Relaxed structures: Cu3Al

In Cu3Al, one Cu atom in 24 (next to 4 Al and 4 Cu) was replaced by Co, Ni or Pt. All runs used one cell of 32 atoms, in which the atoms and the lattice relaxed.

Cu3Al (Fm-3m), relaxed in LDA (Quantum ESPRESSO):
{"group": "Fm-3m", "cell": {"a": 5.694}, "sites": [["Al", "4a", 0, 0, 0], ["Cu", "4b", 0, 0, 0.5], ["Cu", "8c", 0.25, 0.25, 0.25]]}

Cu3Al (Fm-3m), relaxed in r2SCAN (GPAW):
{"group": "Fm-3m", "cell": {"a": 5.799}, "sites": [["Al", "4a", 0, 0, 0], ["Cu", "4b", 0, 0, 0.5], ["Cu", "8c", 0.25, 0.25, 0.25]]}

Co substituting for Cu (next to 4 Al and 4 Cu) in Cu3Al (Fm-3m), 1 in 24, relaxed in LDA (Quantum ESPRESSO):
{"group": "F-43m", "cell": {"a": 11.371}, "sites": [["Al", "16e", 0.1224, 0.1224, 0.1224], ["Al", "16e", 0.125, 0.125, 0.625], ["Co", "4a", 0, 0, 0], ["Cu", "4b", 0, 0, 0.5], ["Cu", "4c", 0.25, 0.25, 0.25], ["Cu", "4d", 0.25, 0.25, 0.75], ["Cu", "16e", 0.1247, 0.1247, 0.3753], ["Cu", "16e", 0.1254, 0.1254, 0.8746], ["Cu", "24f", 0, 0, 0.2486], ["Cu", "24g", 0.0011, 0.25, 0.25]]}

Ni substituting for Cu (next to 4 Al and 4 Cu) in Cu3Al (Fm-3m), 1 in 24, relaxed in LDA (Quantum ESPRESSO):
{"group": "F-43m", "cell": {"a": 11.38}, "sites": [["Al", "16e", 0.1226, 0.1226, 0.1226], ["Al", "16e", 0.1252, 0.1252, 0.6252], ["Cu", "4b", 0, 0, 0.5], ["Cu", "4c", 0.25, 0.25, 0.25], ["Cu", "4d", 0.25, 0.25, 0.75], ["Cu", "16e", 0.1249, 0.1249, 0.3751], ["Cu", "16e", 0.1251, 0.1251, 0.8749], ["Cu", "24f", 0, 0, 0.2498], ["Cu", "24g", 0.001, 0.25, 0.25], ["Ni", "4a", 0, 0, 0]]}

Pt substituting for Cu (next to 4 Al and 4 Cu) in Cu3Al (Fm-3m), 1 in 24, relaxed in LDA (Quantum ESPRESSO):
{"group": "F-43m", "cell": {"a": 11.434}, "sites": [["Al", "16e", 0.125, 0.125, 0.625], ["Al", "16e", 0.1262, 0.1262, 0.1262], ["Cu", "4b", 0, 0, 0.5], ["Cu", "4c", 0.25, 0.25, 0.25], ["Cu", "4d", 0.25, 0.25, 0.75], ["Cu", "16e", 0.1247, 0.1247, 0.3753], ["Cu", "16e", 0.1295, 0.1295, 0.8705], ["Cu", "24f", 0, 0, 0.2494], ["Cu", "24g", 0.0013, 0.25, 0.25], ["Pt", "4a", 0, 0, 0]]}

Pt substituting for Cu (next to 4 Al and 4 Cu) in Cu3Al (Fm-3m), 1 in 24, relaxed in r2SCAN (GPAW):
{"group": "F-43m", "cell": {"a": 11.64}, "sites": [["Al", "16e", 0.1251, 0.1251, 0.6251], ["Al", "16e", 0.1257, 0.1257, 0.1257], ["Cu", "4b", 0, 0, 0.5], ["Cu", "4c", 0.25, 0.25, 0.25], ["Cu", "4d", 0.25, 0.25, 0.75], ["Cu", "16e", 0.1248, 0.1248, 0.3752], ["Cu", "16e", 0.1294, 0.1294, 0.8706], ["Cu", "24f", 0, 0, 0.2498], ["Cu", "24g", 0.0014, 0.25, 0.25], ["Pt", "4a", 0, 0, 0]]}
